Relaxed structures: Na2MnCl4

One point defect at a time was put into Na2MnCl4: Na vacancy; Cl vacancy (5-fold site). The perfect cell has 28 atoms. Its lattice was held, and the atoms relaxed.

A neutral Na vacancy in Na2MnCl4 (Pbam), 28-atom cell, spin-polarized, relaxed in PBEsol (GPAW):
27
Lattice="0 0 7.6028 6.8719 0 3.8014 0 11.7196 0" pbc="T T T"
Na 2.826 2.182 1.901
Cl 1.92 5.207 1.901
Cl 1.625 11.266 1.901
Cl 6.042 9.523 3.737
Cl 0.812 2.291 3.802
Cl 4.267 3.602 3.832
Mn 3.409 5.869 3.806
Cl 2.603 8.078 3.8
Cl 5.27 0.564 5.702
Na 2.844 2.091 5.702
Na 6.31 3.839 5.702
Cl 1.78 5.265 5.702
Cl 4.972 6.384 5.702
Na 0.58 7.968 5.702
Na 4.195 9.3 5.702
Cl 1.63 11.212 5.702
Mn 6.869 0.005 7.607
Cl 0.812 2.291 7.602
Cl 4.267 3.602 7.572
Mn 3.409 5.869 7.598
Cl 2.603 8.078 7.604
Cl 6.042 9.523 7.667
Cl 5.27 0.652 9.503
Na 6.253 3.737 9.503
Cl 5.061 6.384 9.503
Na 3.941 9.589 9.503
Mn 6.869 0.005 11.4

A neutral Cl vacancy (5-fold site) in Na2MnCl4 (Pbam), 28-atom cell, spin-polarized, relaxed in PBEsol (GPAW):
27
Lattice="0 0 7.6028 6.8719 0 3.8014 0 11.7196 0" pbc="T T T"
Cl 1.719 11.362 1.804
Cl 1.744 5.254 1.902
Na 0.541 7.867 1.928
Na 3.006 2.061 2.047
Mn 0.06 0.043 3.801
Cl 0.878 2.39 3.801
Cl 4.445 3.582 3.801
Mn 3.409 5.869 3.801
Cl 2.546 8.175 3.801
Cl 5.966 9.249 3.801
Mn 6.87 11.448 3.801
Cl 5.397 0.611 5.607
Na 3.006 2.061 5.556
Cl 1.744 5.254 5.7
Na 0.541 7.867 5.674
Na 3.997 9.601 5.732
Cl 5 6.388 5.754
Cl 1.719 11.362 5.799
Na 6.196 3.873 5.855
Cl 4.095 3.448 7.603
Mn 3.336 5.866 7.603
Cl 2.511 8.19 7.603
Cl 6.061 9.479 7.603
Na 6.196 3.873 9.35
Cl 5 6.388 9.452
Na 3.997 9.601 9.473
Cl 5.397 0.611 9.598
